Relaxed structures: Al3B5N8

One point defect at a time was put into Al3B5N8: B vacancy (site 4 of 5); Al vacancy (site 1 of 3); B-on-Al antisite (site 2 of 3). The perfect cell has 32 atoms. Its lattice was held, and the atoms relaxed.

Al3B5N8 (Cm), relaxed in r2SCAN (VASP):
{"group": "Cm", "cell": {"a": 18.208, "b": 2.768, "c": 4.818, "beta": 95.23}, "sites": [["Al", "2a", 0, 0.5, 0.5042], ["Al", "2a", 0.0053, 0, 0.9904], ["Al", "2a", 0.3688, 0, 0.1227], ["B", "2a", 0.1334, 0, 0.3809], ["B", "2a", 0.1369, 0.5, 0.8794], ["B", "2a", 0.2483, 0.5, 0.2605], ["B", "2a", 0.2501, 0, 0.7446], ["B", "2a", 0.3654, 0.5, 0.6159], ["N", "2a", 0.1049, 0.5, 0.5406], ["N", "2a", 0.1082, 0, 0.0319], ["N", "2a", 0.2178, 0, 0.4101], ["N", "2a", 0.2223, 0.5, 0.9069], ["N", "2a", 0.3321, 0.5, 0.3077], ["N", "2a", 0.3351, 0, 0.7533], ["N", "2a", 0.4534, 0.5, 0.6497], ["N", "2a", 0.4681, 0, 0.1512]]}

Al3B5N8 (Cm), relaxed in PBEsol (Quantum ESPRESSO):
{"group": "Cm", "cell": {"a": 18.247, "b": 2.762, "c": 4.811, "beta": 95.19}, "sites": [["Al", "2a", 0.0002, 0.5, 0.5053], ["Al", "2a", 0.0059, 0, 0.9888], ["Al", "2a", 0.3688, 0, 0.1223], ["B", "2a", 0.1335, 0, 0.3811], ["B", "2a", 0.1372, 0.5, 0.8797], ["B", "2a", 0.248, 0.5, 0.26], ["B", "2a", 0.25, 0, 0.7448], ["B", "2a", 0.3648, 0.5, 0.6162], ["N", "2a", 0.1055, 0.5, 0.5415], ["N", "2a", 0.1091, 0, 0.0323], ["N", "2a", 0.2178, 0, 0.4101], ["N", "2a", 0.2225, 0.5, 0.9071], ["N", "2a", 0.3315, 0.5, 0.3087], ["N", "2a", 0.3347, 0, 0.7518], ["N", "2a", 0.4522, 0.5, 0.6494], ["N", "2a", 0.4683, 0, 0.151]]}

A neutral B vacancy (site 4 of 5) in Al3B5N8 (Cm), 32-atom cell, spin-polarized, relaxed in PBEsol (Quantum ESPRESSO) (doubtful):
31
Lattice="0 5.5241 0 0.4297 2.7621 -4.7914 -9.1234 -1.381 0.0102" pbc="T T T"
N -6.682 4.14 -4.628
N -6.692 6.906 -4.633
Al -2.032 4.132 -4.183
Al -2.057 6.92 -4.191
N -0.203 4.145 -4.061
N -0.231 6.905 -4.081
B -4.258 5.524 -3.522
N -2.772 5.523 -3.294
N -2.686 2.766 -3.244
B -6.422 1.381 -2.966
B -6.422 4.146 -2.961
N -4.942 1.194 -2.729
N -4.944 4.338 -2.718
Al 0.148 1.385 -2.378
Al -8.901 2.761 -2.355
N -6.97 2.763 -2.198
N -7.092 5.524 -2.202
B -2.304 2.768 -1.816
B -2.297 5.518 -1.823
N -0.724 5.514 -1.672
N -0.704 2.774 -1.649
B -4.422 1.373 -1.247
N -2.9 1.37 -1.169
B -4.425 4.142 -1.245
N -2.907 4.151 -1.174
N -5.056 -0.005 -0.728
B -6.574 -0.003 -0.603
B -6.542 2.761 -0.574
N -5.01 2.759 -0.453
Al -8.997 1.383 -0.026
Al -9.014 4.143 -0.039

A neutral Al vacancy (site 1 of 3) in Al3B5N8 (Cm), 32-atom cell, spin-polarized, relaxed in PBEsol (Quantum ESPRESSO):
31
Lattice="0 5.5241 0 0.4297 2.7621 -4.7914 -9.1234 -1.381 0.0102" pbc="T T T"
N -6.718 4.144 -4.609
N -6.598 6.906 -4.566
Al -1.975 4.121 -4.222
Al -1.975 6.928 -4.22
N -0.17 4.025 -4.091
N -0.171 7.015 -4.082
B -4.292 5.522 -3.56
B -4.276 2.765 -3.537
N -2.798 5.523 -3.366
N -2.776 2.763 -3.312
B -6.442 1.382 -2.939
B -6.426 4.143 -2.938
N -4.897 1.382 -2.819
N -4.9 4.143 -2.816
Al -8.89 0.02 -2.324
Al -8.894 2.74 -2.331
N -7.004 2.767 -2.164
N -7 5.52 -2.161
B -2.334 5.521 -1.885
B -2.306 2.765 -1.839
N -0.815 5.524 -1.843
N -0.737 2.762 -1.635
B -4.465 1.38 -1.214
N -2.931 1.377 -1.2
B -4.459 4.145 -1.218
N -2.924 4.147 -1.198
B -6.597 2.76 -0.55
B -6.591 0.004 -0.546
N -5.025 -0.002 -0.428
N -5.033 2.766 -0.435
Al -9.008 1.38 -0.002

A neutral B-on-Al antisite (site 2 of 3) in Al3B5N8 (Cm), 32-atom cell, relaxed in r2SCAN (VASP):
32
Lattice="0 5.5353 0 0.4311 2.7677 -4.7982 -9.1041 -1.3838 0.0145" pbc="T T T"
N -6.718 4.148 -4.628
N -6.713 6.922 -4.626
Al -1.979 4.152 -4.186
Al -2.02 6.919 -4.209
N -0.231 6.919 -4.081
N -0.162 4.151 -3.914
B -4.271 2.771 -3.533
B -4.284 5.532 -3.54
N -2.755 2.772 -3.317
N -2.767 5.531 -3.321
B -6.449 4.139 -2.95
B -6.444 1.396 -2.946
N -4.891 1.396 -2.809
N -4.902 4.139 -2.815
B 0.047 4.151 -2.405
Al -8.856 5.535 -2.384
N -7.116 2.767 -2.195
N -6.991 5.536 -2.191
B -2.256 2.793 -1.857
B -2.263 5.509 -1.857
N -0.606 2.872 -1.742
N -0.608 5.431 -1.743
B -4.426 1.388 -1.216
N -2.828 1.385 -1.177
B -4.445 4.147 -1.225
N -2.885 4.15 -1.189
B -6.56 0.002 -0.565
B -6.6 2.766 -0.581
N -5.023 2.765 -0.451
N -5.005 0.003 -0.437
Al -8.989 1.389 -0.025
Al -8.988 4.146 -0.025

A neutral B-on-Al antisite (site 2 of 3) in Al3B5N8 (Cm), 32-atom cell, relaxed in PBEsol (Quantum ESPRESSO):
32
Lattice="0 5.5241 0 0.4297 2.7621 -4.7914 -9.1234 -1.381 0.0102" pbc="T T T"
N -6.72 4.14 -4.622
N -6.715 6.908 -4.62
Al -1.981 4.144 -4.183
Al -2.028 6.905 -4.206
N -0.233 6.905 -4.079
N -0.157 4.143 -3.901
B -4.286 2.766 -3.533
B -4.301 5.52 -3.539
N -2.772 2.768 -3.31
N -2.786 5.519 -3.313
B -6.459 1.394 -2.943
B -6.464 4.13 -2.947
N -4.904 1.394 -2.807
N -4.916 4.13 -2.812
B 0.043 4.143 -2.396
Al -8.874 5.524 -2.383
N -7.131 2.762 -2.19
N -6.996 5.525 -2.187
B -2.267 2.787 -1.854
B -2.274 5.499 -1.855
N -0.624 2.87 -1.744
N -0.627 5.416 -1.746
B -4.436 1.385 -1.216
N -2.837 1.382 -1.185
B -4.457 4.138 -1.224
N -2.896 4.141 -1.197
B -6.568 0.002 -0.565
B -6.609 2.76 -0.581
N -5.031 2.759 -0.452
N -5.011 0.003 -0.438
Al -8.999 1.384 -0.036
Al -8.998 4.14 -0.036
